Crystal record: Ba2Ir3Pt (R-3m)

This crystal was built from EuPt2 (Fd-3m) by replacing 75% of the Pt by Ir in an ordered pattern, then replacing Eu by Ba.

PBEsol: plane-wave DFT (VASP), gave the structure
r2SCAN+SOC: meta-GGA DFT (VASP), at the PBEsol geometry
SevenNet-0: machine-learned potential, relaxed for itself
r2SCAN: meta-GGA DFT (VASP), relaxed for itself

Computing times, on virtual CPUs of a shared Intel Xeon server
Method | k-points | One run
PBEsol (VASP) | 8×8×8 | 28 s on 8 CPUs
r2SCAN+SOC (VASP) | 8×8×8 | 5.3 min on 8 CPUs
r2SCAN (VASP) | 8×8×8 | 65 s on 8 CPUs
SevenNet-0 | n/a | under 1 s on 1 CPU
One run is the wall time to compute the 6-atom cell from scratch, at fixed geometry with those k-points, plus any analysis of its bands, orbitals and charges, which differs between methods.

The density of states is a broadened average over interpolated bands, and can be 20% or more from the value at the Fermi level itself.

The crystal is trigonal (R-3m). Its primitive cell in fractional coordinates:
a, b, c = 5.475, 5.569, 5.475 Å; α, β, γ = 60.56°, 60°, 60.56°
Ba 0.749 0.7531 0.749
Ba 0.501 0.4969 0.501
Ir 0.125 0.125 0.125
Ir 0.625 0.125 0.125
Ir 0.125 0.125 0.625
Pt 0.125 0.625 0.125

Property | PBEsol | r2SCAN+SOC | SevenNet-0 | r2SCAN
Formation energy (eV/atom) | −0.249 | n/a | −0.260 | −0.329
Volume per atom (Å³) | 19.84 | n/a | 21.00 | 20.54
Bulk modulus (GPa) | n/a | n/a | 130 | 137
Density of states within 0.4 eV of E_F (states/eV per atom) | 0.84 | 0.75 | n/a | 0.76
Shear modulus (GPa) | n/a | n/a | 41 | 45
Debye temperature from elasticity (K) | n/a | n/a | 208 | 218

It has no band gap in PBEsol, and the states at the Fermi level are mainly Ir d.

At 0 K, SOGGA in the program VASP finds no imaginary vibration at the zone centre.